Crystal record: RbAgHfF6 (P312)

RbAgHfF6 was modelled from KAgHfF6 (P312) by replacing K by Rb.

The geometry is from r2SCAN (our DFT code, 500 eV cutoff) under symmetry constraints. Values from the hybrid HSE06 (our DFT code) and PBEsol (our DFT code) follow a separate relaxation.

Computing times, on virtual CPUs of a shared AMD EPYC server
Method | k-points | One run
r2SCAN (our DFT code) | 5×5×5 | 41 s on 1 CPU
PBEsol (our DFT code) | 5×5×5 | 28 s on 1 CPU
HSE06 (our DFT code) | 3×3×3 | 56 s on 1 CPU
One run is the wall time to compute the 9-atom cell from scratch, at fixed geometry with those k-points, plus any analysis of its bands, orbitals and charges, which differs between methods. Semilocal runs correct the energies, forces and stresses of HSE06 (our DFT code) for a coarse k-mesh, and a single run's time leaves them out.

The HSE06 k-mesh is coarse, which can put its gap about 0.05 eV off.

data_RbAgHfF6
_symmetry_space_group_name_H-M 'P312'
_symmetry_Int_Tables_number 149
_cell_length_a 6.091
_cell_length_b 6.091
_cell_length_c 5.595
_cell_angle_alpha 90
_cell_angle_beta 90
_cell_angle_gamma 120
loop_
_atom_site_label
_atom_site_fract_x
_atom_site_fract_y
_atom_site_fract_z
F1 0.6544 0.0555 0.2974
Rb1 0 0 0
Ag1 0.3333 0.6667 0.5
Hf1 0.6667 0.3333 0.5

Rb has 6 F at 2.83 Å; Hf has 6 F at 2.01 Å; Ag has 6 F at 2.47 Å.

Property | Method and value
Band gap (eV) | r2SCAN gives 3.84, HSE06 gives 5.41, PBEsol gives 3.26
Formation energy (eV/atom) | r2SCAN gives −3.214, HSE06 gives −3.143, PBEsol gives −2.942
Volume per atom (Å³) | r2SCAN gives 19.97, HSE06 gives 20.80, PBEsol gives 20.00
Mean static permittivity | PBEsol gives 7.0
Bulk modulus (GPa) | HSE06 gives 19, PBEsol gives 21
Harmonic-mean electron mass (m_e) | r2SCAN gives 0.692, HSE06 gives 0.695, PBEsol gives 0.690

In r2SCAN the gap is nearly direct; the valence edge is mainly Ag d; the conduction edge is mainly Ag s and Rb s. Local-orbital LDA in the program SIESTA disagrees on the volume per atom, giving 17.75 Å³.

At 0 K, r2SCAN finds a vibration that is very soft or unstable, though PBEsol finds no imaginary vibration at the zone centre.